Relaxed structures: Al4AsS3

In Al4AsS3, every S atom was replaced by O, Se or Te. Each began in the structure of Al4AsS3, and the atoms and the lattice relaxed within its symmetry.

Al4AsS3 (I4/mmm), relaxed in optPBE-vdW (VASP):
{"group": "I4/mmm", "cell": {"a": 5.244, "c": 10.46}, "sites": [["Al", "4c", 0, 0.5, 0], ["Al", "4e", 0, 0, 0.2506], ["As", "2a", 0, 0, 0], ["S", "2b", 0, 0, 0.5], ["S", "4d", 0, 0.5, 0.25]]}

Al4AsS3 (I4/mmm), relaxed in LDA (VASP):
{"group": "I4/mmm", "cell": {"a": 5.127, "c": 10.223}, "sites": [["Al", "4c", 0, 0.5, 0], ["Al", "4e", 0, 0, 0.2511], ["As", "2a", 0, 0, 0], ["S", "2b", 0, 0, 0.5], ["S", "4d", 0, 0.5, 0.25]]}

Al4AsS3 (I4/mmm), relaxed in HISS (our DFT code):
{"group": "I4/mmm", "cell": {"a": 5.154, "c": 10.289}, "sites": [["Al", "4c", 0, 0.5, 0], ["Al", "4e", 0, 0, 0.2502], ["As", "2a", 0, 0, 0], ["S", "2b", 0, 0, 0.5], ["S", "4d", 0, 0.5, 0.25]]}

Al4AsO3 (I4/mmm), unstable to distortion according to a learned potential, relaxed in PBEsol (our DFT code):
{"group": "I4/mmm", "cell": {"a": 4.998, "c": 8.44}, "sites": [["Al", "4c", 0, 0.5, 0], ["Al", "4e", 0, 0, 0.2849], ["As", "2a", 0, 0, 0], ["O", "2b", 0, 0, 0.5], ["O", "4d", 0, 0.5, 0.25]]}

Al4AsO3 (I4/mmm), unstable to distortion according to a learned potential, relaxed in LDA (VASP):
{"group": "I4/mmm", "cell": {"a": 4.962, "c": 8.395}, "sites": [["Al", "4c", 0, 0.5, 0], ["Al", "4e", 0, 0, 0.2849], ["As", "2a", 0, 0, 0], ["O", "2b", 0, 0, 0.5], ["O", "4d", 0, 0.5, 0.25]]}

Al4AsO3 (I4/mmm), unstable to distortion according to a learned potential, relaxed in HSE06 (our DFT code):
{"group": "I4/mmm", "cell": {"a": 5.079, "c": 8.323}, "sites": [["Al", "4c", 0, 0.5, 0], ["Al", "4e", 0, 0, 0.2867], ["As", "2a", 0, 0, 0], ["O", "2b", 0, 0, 0.5], ["O", "4d", 0, 0.5, 0.25]]}

Al4AsO3 (I4/mmm), unstable to distortion according to a learned potential, relaxed in HISS (our DFT code):
{"group": "I4/mmm", "cell": {"a": 5.094, "c": 8.256}, "sites": [["Al", "4c", 0, 0.5, 0], ["Al", "4e", 0, 0, 0.2871], ["As", "2a", 0, 0, 0], ["O", "2b", 0, 0, 0.5], ["O", "4d", 0, 0.5, 0.25]]}

Al4AsSe3 (I4/mmm), relaxed in PBEsol (our DFT code):
{"group": "I4/mmm", "cell": {"a": 5.341, "c": 10.721}, "sites": [["Al", "4c", 0, 0.5, 0], ["Al", "4e", 0, 0, 0.2426], ["As", "2a", 0, 0, 0], ["Se", "2b", 0, 0, 0.5], ["Se", "4d", 0, 0.5, 0.25]]}

Al4AsSe3 (I4/mmm), relaxed in LDA (VASP):
{"group": "I4/mmm", "cell": {"a": 5.316, "c": 10.663}, "sites": [["Al", "4c", 0, 0.5, 0], ["Al", "4e", 0, 0, 0.2428], ["As", "2a", 0, 0, 0], ["Se", "2b", 0, 0, 0.5], ["Se", "4d", 0, 0.5, 0.25]]}

Al4AsSe3 (I4/mmm), relaxed in HSE06 (our DFT code):
{"group": "I4/mmm", "cell": {"a": 5.368, "c": 10.703}, "sites": [["Al", "4c", 0, 0.5, 0], ["Al", "4e", 0, 0, 0.2427], ["As", "2a", 0, 0, 0], ["Se", "2b", 0, 0, 0.5], ["Se", "4d", 0, 0.5, 0.25]]}

Al4AsSe3 (I4/mmm), relaxed in HISS (our DFT code):
{"group": "I4/mmm", "cell": {"a": 5.353, "c": 10.677}, "sites": [["Al", "4c", 0, 0.5, 0], ["Al", "4e", 0, 0, 0.2421], ["As", "2a", 0, 0, 0], ["Se", "2b", 0, 0, 0.5], ["Se", "4d", 0, 0.5, 0.25]]}

Al4AsTe3 (I4/mmm), relaxed in PBEsol (our DFT code):
{"group": "I4/mmm", "cell": {"a": 5.644, "c": 11.368}, "sites": [["Al", "4c", 0, 0.5, 0], ["Al", "4e", 0, 0, 0.2284], ["As", "2a", 0, 0, 0], ["Te", "2b", 0, 0, 0.5], ["Te", "4d", 0, 0.5, 0.25]]}

Al4AsTe3 (I4/mmm), relaxed in optPBE-vdW (VASP):
{"group": "I4/mmm", "cell": {"a": 5.753, "c": 11.643}, "sites": [["Al", "4c", 0, 0.5, 0], ["Al", "4e", 0, 0, 0.2267], ["As", "2a", 0, 0, 0], ["Te", "2b", 0, 0, 0.5], ["Te", "4d", 0, 0.5, 0.25]]}

Al4AsTe3 (I4/mmm), relaxed in LDA (VASP):
{"group": "I4/mmm", "cell": {"a": 5.621, "c": 11.325}, "sites": [["Al", "4c", 0, 0.5, 0], ["Al", "4e", 0, 0, 0.2282], ["As", "2a", 0, 0, 0], ["Te", "2b", 0, 0, 0.5], ["Te", "4d", 0, 0.5, 0.25]]}

Al4AsTe3 (I4/mmm), relaxed in HSE06 (our DFT code):
{"group": "I4/mmm", "cell": {"a": 5.65, "c": 11.463}, "sites": [["Al", "4c", 0, 0.5, 0], ["Al", "4e", 0, 0, 0.2262], ["As", "2a", 0, 0, 0], ["Te", "2b", 0, 0, 0.5], ["Te", "4d", 0, 0.5, 0.25]]}

Al4AsTe3 (I4/mmm), relaxed in HISS (our DFT code):
{"group": "I4/mmm", "cell": {"a": 5.615, "c": 11.566}, "sites": [["Al", "4c", 0, 0.5, 0], ["Al", "4e", 0, 0, 0.2222], ["As", "2a", 0, 0, 0], ["Te", "2b", 0, 0, 0.5], ["Te", "4d", 0, 0.5, 0.25]]}

Al4AsSe3 (I4/mmm), held on the lattice of Al4AsS3, relaxed in r2SCAN (our DFT code):
{"group": "I4/mmm", "cell": {"a": 5.177, "c": 10.336}, "sites": [["Al", "4c", 0, 0.5, 0], ["Al", "4e", 0, 0, 0.2433], ["As", "2a", 0, 0, 0], ["Se", "2b", 0, 0, 0.5], ["Se", "4d", 0, 0.5, 0.25]]}

Al4AsSe3 (I4/mmm), held on the lattice of Al4AsS3, relaxed in PBEsol (our DFT code):
{"group": "I4/mmm", "cell": {"a": 5.152, "c": 10.271}, "sites": [["Al", "4c", 0, 0.5, 0], ["Al", "4e", 0, 0, 0.2443], ["As", "2a", 0, 0, 0], ["Se", "2b", 0, 0, 0.5], ["Se", "4d", 0, 0.5, 0.25]]}

Al4AsSe3 (I4/mmm), held on the lattice of Al4AsS3, relaxed in LDA (VASP):
{"group": "I4/mmm", "cell": {"a": 5.127, "c": 10.222}, "sites": [["Al", "4c", 0, 0.5, 0], ["Al", "4e", 0, 0, 0.2445], ["As", "2a", 0, 0, 0], ["Se", "2b", 0, 0, 0.5], ["Se", "4d", 0, 0.5, 0.25]]}

Al4AsSe3 (I4/mmm), held on the lattice of Al4AsS3, relaxed in HSE06 (our DFT code):
{"group": "I4/mmm", "cell": {"a": 5.167, "c": 10.308}, "sites": [["Al", "4c", 0, 0.5, 0], ["Al", "4e", 0, 0, 0.2441], ["As", "2a", 0, 0, 0], ["Se", "2b", 0, 0, 0.5], ["Se", "4d", 0, 0.5, 0.25]]}

Al4AsSe3 (I4/mmm), held on the lattice of Al4AsS3, relaxed in HISS (our DFT code):
{"group": "I4/mmm", "cell": {"a": 5.154, "c": 10.289}, "sites": [["Al", "4c", 0, 0.5, 0], ["Al", "4e", 0, 0, 0.2437], ["As", "2a", 0, 0, 0], ["Se", "2b", 0, 0, 0.5], ["Se", "4d", 0, 0.5, 0.25]]}
